Computed properties of VFe2Sn2Pb (Cmmm)

VFe2Sn2Pb was derived from MnFe2Sn3 (Cmmm) by replacing Mn by V, then replacing 33.3% of the Sn by Pb in an ordered pattern.

How was it computed?
r2SCAN: meta-GGA DFT (VASP), gave the structure
PBEsol: plane-wave DFT (VASP), relaxed for itself
PET-OMat-S: machine-learned potential, relaxed for itself
GAM: plane-wave DFT (VASP), at the r2SCAN geometry

Computing times, on virtual CPUs of a shared Intel Xeon server
Method | k-points | One run
r2SCAN (VASP) | 8×8×8 | not given
r2SCAN (GPAW) | 8×8×8 | 6.7 min on 8 CPUs
PBEsol (VASP) | 8×8×8 | not given
GAM (VASP) | 8×8×8 | not given
PET-OMat-S | n/a | under 1 s on 1 CPU
PBEsol+DMFT (w2dynamics) | 8×8×8 | not given
One run is the wall time to compute the 6-atom cell from scratch, at fixed geometry with those k-points, plus any analysis of its bands, orbitals and charges, which differs between methods. DMFT's k-points and times are for primitive cells, which can have fewer atoms, and one run covers its bands and all the iterations of its loop.

r2SCAN tends to overstate a metal's moments. GAM is a nonseparable gradient functional of the Minnesota family, made for molecules, including those with transition metals. The density of states is a broadened average over interpolated bands, and can be 20% or more from the value at the Fermi level itself. The spins were started parallel, and another order may lie lower.

Where are the atoms?
{"space_group": "Cmmm (No. 65)", "abc_angstrom": [5.385, 9.793, 4.479], "angles": [90, 90, 90], "sites": [["V", "2a", 0, 0, 0], ["Fe", "4e", 0.25, 0.25, 0], ["Pb", "2b", 0, 0.5, 0], ["Sn", "4j", 0, 0.1637, 0.5]]}

What does the calculation predict?
Formation energy (eV/atom): r2SCAN gives 0.112, PBEsol gives 0.082, PET-OMat-S gives 0.116
Spin moment per atom (μB): r2SCAN gives 1.08, PBEsol gives 0.76, GAM gives 0.97
Volume per atom (Å³): r2SCAN gives 19.69, PBEsol gives 18.44, PET-OMat-S gives 19.10
Bulk modulus (GPa): PET-OMat-S gives 84
Density of states within 0.4 eV of E_F (states/eV per atom): r2SCAN gives 0.58, PBEsol gives 0.86, GAM gives 0.81

It has no band gap in r2SCAN, and the states at the Fermi level are mainly Fe d and V d. Dynamical mean-field theory (PBEsol+DMFT in w2dynamics; U = 6.6 eV and J = 0.82 eV on Fe d; U = 4.9 eV and J = 0.64 eV on V d) describes the paramagnet at 600 K. Such results depend on U and J. The paramagnet is a bad metal, in which d electrons of Fe scatter too strongly to form quasiparticles, so it has no mass enhancement. It has unscreened d moments of up to 1.9 μB.

What is known of its stability?
At 0 K, PET-OMat-S finds no imaginary vibration in a supercell of 48 atoms. In r2SCAN it is unstable against its elements.